Crystal record: Nb5CN4 (R-3m)

Nb5CN4 was modelled from Ti5CN4 (R-3m) by replacing Ti by Nb.

How was it computed?
PBEsol: plane-wave DFT (VASP), gave the structure
MACE-MPA-0: machine-learned potential, relaxed for itself

Computing times, on virtual CPUs of a shared server
Method | k-points | One run
PBEsol (VASP) | 11×11×11 | 2.9 min on 4 CPUs
MACE-MPA-0 | n/a | under 1 s on 1 CPU
One run is the wall time to compute the 10-atom cell from scratch, at fixed geometry with those k-points, plus any analysis of its bands, orbitals and charges, which differs between methods.

A machine-learned potential finds that this structure, once disturbed, distorts and gains at least 43 meV per atom. The formation energy's elemental references include diamond-cubic C. The density of states is a broadened average over interpolated bands, and can be 20% or more from the value at the Fermi level itself.

What does the calculation predict?
Method | Formation energy (eV/atom) | Volume per atom (Å³) | Density of states at E_F (states/eV per atom)
PBEsol | −1.106 | 10.61 | 0.48
MACE-MPA-0 | −0.855 | 11.14 | n/a

It has no band gap in PBEsol, and the states at the Fermi level are mainly Nb d.

What is known of its stability?
At 0 K, MACE-MPA-0 finds it unstable against strain.

Where are the atoms?
The crystal is trigonal, R-3m (No. 166, hexagonal axes), with a = 3.105 Å, c = 38.122 Å. Its sites are C 3b (0, 0, 1/2); N 6c (0, 0, 0.0990), 6c (0, 0, 0.3008); Nb 6c (0, 0, 0.3988), 3a (0, 0, 0), 6c (0, 0, 0.1989).